Relaxed structures: HfTiN2O

In HfTiN2O, a fraction x of the O atoms was replaced by S. Every composition used one cell of 10 atoms with 2 of these sites, and the atoms and the lattice relaxed.

HfTiN2O (I4mm), relaxed in HSE06 (our DFT code):
{"group": "I4mm", "cell": {"a": 3.872, "c": 10.408}, "sites": [["Hf", "2a", 0, 0, 0.0074], ["N", "4b", 0, 0.5, 0.0849], ["O", "2a", 0, 0, 0.818], ["Ti", "2a", 0, 0, 0.6478]]}

HfTiN2O (started in I4mm), relaxed in SCAN+rVV10 (VASP):
{"group": "Fmm2", "cell": {"a": 5.458, "b": 5.462, "c": 10.378}, "sites": [["Hf", "4a", 0, 0, 0.9927], ["N", "8b", 0.25, 0.25, 0.0692], ["O", "4a", 0, 0, 0.8052], ["Ti", "4a", 0, 0, 0.6329]]}

HfTiN2O (started in I4mm), relaxed in SCAN (VASP):
{"group": "Fmm2", "cell": {"a": 5.468, "b": 5.469, "c": 10.384}, "sites": [["Hf", "4a", 0, 0, 0.0071], ["N", "8b", 0.25, 0.25, 0.431], ["O", "4a", 0, 0, 0.1945], ["Ti", "4a", 0, 0, 0.3672]]}

HfTiN2O (I4mm), relaxed in HISS+SOC (our DFT code):
{"group": "I4mm", "cell": {"a": 3.859, "c": 10.381}, "sites": [["Hf", "2a", 0, 0, 0.0074], ["N", "4b", 0, 0.5, 0.0849], ["O", "2a", 0, 0, 0.8179], ["Ti", "2a", 0, 0, 0.648]]}

Hf2Ti2N4SO (Amm2), unstable to distortion according to a learned potential, relaxed in PBEsol (our DFT code):
{"group": "Amm2", "cell": {"a": 5.476, "b": 5.482, "c": 11.141}, "sites": [["Hf", "2a", 0, 0, 0.9941], ["Hf", "2b", 0.5, 0, 0.5197], ["N", "8f", 0.243, 0.2476, 0.0773], ["O", "2a", 0, 0, 0.8094], ["S", "2b", 0.5, 0, 0.3141], ["Ti", "2a", 0, 0, 0.6454], ["Ti", "2b", 0.5, 0, 0.1205]]}

Hf2Ti2N4SO (Amm2), unstable to distortion according to a learned potential, relaxed in r2SCAN (our DFT code):
{"group": "Amm2", "cell": {"a": 5.491, "b": 5.497, "c": 11.221}, "sites": [["Hf", "2a", 0, 0, 0.9939], ["Hf", "2b", 0.5, 0, 0.5193], ["N", "8f", 0.2434, 0.2475, 0.0769], ["O", "2a", 0, 0, 0.8094], ["S", "2b", 0.5, 0, 0.3145], ["Ti", "2a", 0, 0, 0.6462], ["Ti", "2b", 0.5, 0, 0.1216]]}

Hf2Ti2N4SO (Amm2), unstable to distortion according to a learned potential, relaxed in SCAN+rVV10 (VASP):
{"group": "Amm2", "cell": {"a": 5.463, "b": 5.468, "c": 11.173}, "sites": [["Hf", "2a", 0, 0, 0.9936], ["Hf", "2b", 0.5, 0, 0.5192], ["N", "8f", 0.243, 0.2477, 0.0765], ["O", "2a", 0, 0, 0.8107], ["S", "2b", 0.5, 0, 0.3151], ["Ti", "2a", 0, 0, 0.646], ["Ti", "2b", 0.5, 0, 0.1217]]}

Hf2Ti2N4SO (Amm2), unstable to distortion according to a learned potential, relaxed in SCAN (VASP):
{"group": "Amm2", "cell": {"a": 5.472, "b": 5.479, "c": 11.18}, "sites": [["Hf", "2a", 0, 0, 0.9939], ["Hf", "2b", 0.5, 0, 0.5192], ["N", "8f", 0.2431, 0.2478, 0.0763], ["O", "2a", 0, 0, 0.8113], ["S", "2b", 0.5, 0, 0.3151], ["Ti", "2a", 0, 0, 0.6461], ["Ti", "2b", 0.5, 0, 0.1216]]}

Hf2Ti2N4SO (Amm2), unstable to distortion according to a learned potential, relaxed in HISS+SOC (our DFT code):
{"group": "Amm2", "cell": {"a": 5.453, "b": 5.459, "c": 11.21}, "sites": [["Hf", "2a", 0, 0, 0.9934], ["Hf", "2b", 0.5, 0, 0.5186], ["N", "8f", 0.2438, 0.2472, 0.0772], ["O", "2a", 0, 0, 0.8079], ["S", "2b", 0.5, 0, 0.3143], ["Ti", "2a", 0, 0, 0.6469], ["Ti", "2b", 0.5, 0, 0.1223]]}

HfTiN2S (I4mm), relaxed in PBEsol (our DFT code):
{"group": "I4mm", "cell": {"a": 3.872, "c": 12.045}, "sites": [["Hf", "2a", 0, 0, 0.0187], ["N", "4b", 0, 0.5, 0.0845], ["S", "2a", 0, 0, 0.8201], ["Ti", "2a", 0, 0, 0.6352]]}

HfTiN2S (I4mm), relaxed in r2SCAN (our DFT code):
{"group": "I4mm", "cell": {"a": 3.884, "c": 12.134}, "sites": [["Hf", "2a", 0, 0, 0.0184], ["N", "4b", 0, 0.5, 0.084], ["S", "2a", 0, 0, 0.8204], ["Ti", "2a", 0, 0, 0.6361]]}

HfTiN2S (started in I4mm), relaxed in SCAN+rVV10 (VASP):
{"group": "Fmm2", "cell": {"a": 5.458, "b": 5.46, "c": 12.103}, "sites": [["Hf", "4a", 0, 0, 0.0182], ["N", "8b", 0.25, 0.25, 0.0835], ["S", "4a", 0, 0, 0.8211], ["Ti", "4a", 0, 0, 0.6367]]}

HfTiN2S (started in I4mm), relaxed in SCAN (VASP):
{"group": "Fmm2", "cell": {"a": 5.473, "b": 5.476, "c": 12.09}, "sites": [["Hf", "4a", 0, 0, 0.0186], ["N", "8b", 0.25, 0.25, 0.0835], ["S", "4a", 0, 0, 0.8211], ["Ti", "4a", 0, 0, 0.6363]]}

HfTiN2S (I4mm), relaxed in HISS+SOC (our DFT code):
{"group": "I4mm", "cell": {"a": 3.853, "c": 12.128}, "sites": [["Hf", "2a", 0, 0, 0.0177], ["N", "4b", 0, 0.5, 0.0844], ["S", "2a", 0, 0, 0.8198], ["Ti", "2a", 0, 0, 0.6368]]}
